Crystal record: Zr3Ir2RhAl3 (P-62m)

The starting structure is a calculated one from the Open Quantum Materials Database.

Our DFT code relaxed the cell in r2SCAN, with our DFT code's soft PAW datasets, plane waves to 500 eV, Gaussian smearing of 0.1 eV. That geometry also served for the hybrid HSE06 (our DFT code). A copy was also relaxed with PBEsol (our DFT code) and the machine-learned potential PET-MAD-S 1.6.

Computing times, on virtual CPUs of a shared AMD EPYC server
Method | k-points | One run
r2SCAN (our DFT code) | 5×5×8 | 45 s on 1 CPU
r2SCAN (GPAW) | 5×5×8 | not given
PBEsol (our DFT code) | 5×5×8 | 22 s on 1 CPU
MS2 (GPAW) | 5×5×8 | not given
TM (VASP) | 5×5×8 | not given
HSE06 (our DFT code) | 5×5×8 | 2.6 min on 4 CPUs
M06-SX (VASP) | 6×6×10 | not given
PET-MAD-S 1.6 | n/a | under 1 s on 1 CPU
One run is the wall time to compute the 9-atom cell from scratch, at fixed geometry with those k-points, plus any analysis of its bands, orbitals and charges, which differs between methods. M06-SX (VASP) takes its exact exchange from every second k-point along each axis.

HSE06 tends to make a metal's bands too wide and its moments too large, so a GGA is often nearer to measurement. The density of states is a broadened average over interpolated bands, and can be 20% or more from the value at the Fermi level itself.

data_Zr3Ir2RhAl3
_symmetry_space_group_name_H-M 'P-62m'
_symmetry_Int_Tables_number 189
_cell_length_a 7.143
_cell_length_b 7.143
_cell_length_c 3.513
_cell_angle_alpha 90
_cell_angle_beta 90
_cell_angle_gamma 120
loop_
_atom_site_label
_atom_site_fract_x
_atom_site_fract_y
_atom_site_fract_z
Al1 0 0.2548 0.5
Zr1 0 0.5918 0
Rh1 0 0 0
Ir1 0.3333 0.6667 0.5

Property | r2SCAN | HSE06 | PBEsol | PET-MAD-S 1.6
Formation energy (eV/atom) | −0.996 | n/a | −0.907 | −0.994
Volume per atom (Å³) | 17.25 | n/a | 16.95 | 17.20
Bulk modulus (GPa) | n/a | n/a | 173 | 149
Density of states at E_F (states/eV per atom) | 0.50 | 0.42 | 0.53 | n/a
Highest phonon at Γ (cm⁻¹) | n/a | n/a | 338 | 323

It has no band gap in r2SCAN. It has none in HSE06 or M06-SX either.

At 0 K, PBEsol finds an imaginary vibration in a supercell of 144 atoms, which may only come from too few k-points.